Computed properties of MgLaScO4 (Aem2)

MgLaScO4 was derived from MgLaLuO4 (Aem2; itself made from MgLa2O4 by substitution) by replacing Lu by Sc.

We optimised the atoms and lattice with plane-wave r2SCAN in VASP, keeping the symmetry. For comparison we relaxed it with PBEsol (VASP) and the machine-learned potential MACE-MPA-0.

Computing times, on virtual CPUs of a shared Intel Xeon server
Method | k-points | One run
r2SCAN (VASP) | 5×5×5 | 4.9 min on 4 CPUs
PBEsol (VASP) | 5×5×5 | 4.1 min on 2 CPUs
SCAN (VASP) | 5×5×5 | 14 min on 1 CPU
MACE-MPA-0 | n/a | under 1 s on 1 CPU
One run is the wall time to compute the 14-atom cell from scratch, at fixed geometry with those k-points, plus any analysis of its bands, orbitals and charges, which differs between methods.

A machine-learned potential finds that this structure, once disturbed, distorts and gains at least 79 meV per atom.

The crystal is orthorhombic, Aem2 (No. 39), with a = 5.495 Å, b = 5.448 Å, c = 11.794 Å. Its sites are O 4a (0, 0, 0.2021), 4c (0.173, 1/4, 0.9484), 4c (0.617, 1/4, 0.0764), 4b (1/2, 0, 0.2753); Mg 4c (0.745, 1/4, 0.2342); La 4c (0.254, 1/4, 0.3993); Sc 4c (0.257, 1/4, 0.1144). La has 4 O at 2.21 to 2.41 Å; Mg has 5 O at 1.98 to 1.99 Å; Sc has 4 O at 2.01 to 2.22 Å.

Method | Band gap (eV) | Formation energy (eV/atom) | Volume per atom (Å³) | Harmonic-mean electron mass (m_e)
r2SCAN | 3.96 | −3.414 | 12.61 | 1.128
PBEsol | 3.45 | −3.189 | 12.48 | 1.095
MACE-MPA-0 | n/a | −3.238 | 13.12 | n/a

In r2SCAN the gap is indirect; the valence edge is mainly O p; the conduction edge is mainly Sc d and La d.

At 0 K, MACE-MPA-0 finds it unstable, with imaginary vibration at the zone centre (down to 189i cm⁻¹).